Crystal record: In8P7As (F-43m)

This crystal was built from Ga8P7As (F-43m; itself made from GaP by substitution) by replacing Ga by In.

r2SCAN: meta-GGA DFT (our DFT code), gave the structure
HSE06: hybrid DFT (VASP), at the r2SCAN geometry

Computing times, on virtual CPUs of a shared AMD EPYC server
Method | k-points | One run
r2SCAN (our DFT code) | 4×4×4 | 55 s on 1 CPU
r2SCAN+D4 (our DFT code) | 4×4×4 | 33 s on 1 CPU
HSE06 (VASP) | 3×3×3 | not given
HISS (our DFT code) | 3×3×3 | 76 s on 2 CPUs
One run is the wall time to compute the 16-atom cell from scratch, at fixed geometry with those k-points, plus any analysis of its bands, orbitals and charges, which differs between methods.

The formation energy's elemental references include orthorhombic P. For the thermal conductivity, force constants were fitted to randomly displaced supercells, with k-meshes of their own, for the phonons' Boltzmann equation with three-phonon, four-phonon and isotope scattering. The crystal is perfect, ordered and at its 0 K volume, and conduction and scattering by electrons are left out. With r2SCAN or PBEsol, half of about 90 measured crystals came within a fifth and nine in ten within a factor of 2, not counting the softest and most anharmonic, for which no value is given. A random alloy can conduct several times less than an ordered one, and tens of times less if its masses differ widely. A learned potential lacks long-range dipole forces, and is typically 10 to 25% from DFT.

data_In8P7As
_symmetry_space_group_name_H-M 'F-43m'
_symmetry_Int_Tables_number 216
_cell_length_a 11.863
_cell_length_b 11.863
_cell_length_c 11.863
_cell_angle_alpha 90
_cell_angle_beta 90
_cell_angle_gamma 90
loop_
_atom_site_label
_atom_site_fract_x
_atom_site_fract_y
_atom_site_fract_z
P1 0 0 0.2497
P2 0.25 0.25 0.75
In1 0.1251 0.1251 0.8749
In2 0.1229 0.1229 0.3771
As1 0.25 0.25 0.25

At 0 K, r2SCAN finds no imaginary vibration at the zone centre.

Property | Method and value
Band gap (eV) | r2SCAN gives 0.89, HSE06 gives 1.22
Formation energy (eV/atom) | r2SCAN gives −0.376
Volume per atom (Å³) | r2SCAN gives 26.09
Mean lattice thermal conductivity at 300 K (W/(m K)) | r2SCAN gives 40.3

In r2SCAN the gap is direct; the valence edge is mainly P p; the conduction edge is mainly In s and P s. With a new fit of force constants to other supercells, with denser k-meshes, and a denser mesh of phonons, r2SCAN gives a mean lattice thermal conductivity at 300 K of 46.7 W/(m K). Local-orbital LDA in the program CP2K disagrees on the band gap, giving 0.19 eV. vdW-DF3-opt2 typically makes a semiconductor's gap 1.2 eV too narrow. VdW-DF3-opt2 in the program Quantum ESPRESSO disagrees on the band gap, giving 0.28 eV.